Monoclinic K2Li2ThO4 from first principles

K2Li2ThO4 was derived from Rb2Na2ThO4 (C2/m) by replacing Na by Li, then replacing Rb by K.

r2SCAN: meta-GGA DFT (our DFT code), gave the structure
HSE06: hybrid DFT (our DFT code), relaxed for itself
PBEsol: plane-wave DFT (our DFT code), relaxed for itself

Computing times, on virtual CPUs of a shared AMD EPYC server
Method | k-points | One run
r2SCAN (our DFT code) | 7×7×7 | 58 s on 1 CPU
PBEsol (our DFT code) | 7×7×7 | 45 s on 1 CPU
r2SCAN0 (our DFT code) | 4×4×4 | 52 s on 2 CPUs
HSE06 (our DFT code) | 4×4×4 | 56 s on 1 CPU
One run is the wall time to compute the 9-atom cell from scratch, at fixed geometry with those k-points, plus any analysis of its bands, orbitals and charges, which differs between methods. Semilocal runs correct the energies, forces and stresses of r2SCAN0 (our DFT code) and HSE06 (our DFT code) for a coarse k-mesh, and a single run's time leaves them out.

Spin-orbit coupling is left out of the properties listed below, though the crystal holds Th. The HSE06 k-mesh is coarse, which can put its gap about 0.05 eV off.

data_K2Li2ThO4
_symmetry_space_group_name_H-M 'C2/m'
_symmetry_Int_Tables_number 12
_cell_length_a 12.19
_cell_length_b 3.634
_cell_length_c 8.729
_cell_angle_alpha 90
_cell_angle_beta 132.09
_cell_angle_gamma 90
loop_
_atom_site_label
_atom_site_fract_x
_atom_site_fract_y
_atom_site_fract_z
O1 0.225 0 0.3278
O2 0.4455 0 0.1123
Li1 0.3319 0 0.6159
K1 0.1476 0 0.7483
Th1 0 0 0

K has 5 O at 2.75 to 2.81 Å; Th has 6 O at 2.28 to 2.36 Å.

Property | r2SCAN | HSE06 | PBEsol
Band gap (eV) | 3.75 | 4.45 | 3.06
Formation energy (eV/atom) | −2.494 | −2.354 | −2.347
Volume per atom (Å³) | 15.94 | 16.11 | 15.86
Mean static permittivity | 10.0 | n/a | 10.2
Bulk modulus (GPa) | n/a | 52 | 49
Harmonic-mean electron mass (m_e) | 0.577 | 0.571 | 0.558

In r2SCAN the gap is nearly direct; the valence edge is mainly O p. r2SCAN0 typically makes a semiconductor's gap 0.7 eV too wide. The hybrid r2SCAN0 in our DFT code disagrees on the band gap, giving 5.69 eV. LDA in the program VASP has no result, as it relaxes the crystal to another structure.

At 0 K, r2SCAN finds no imaginary vibration at the zone centre.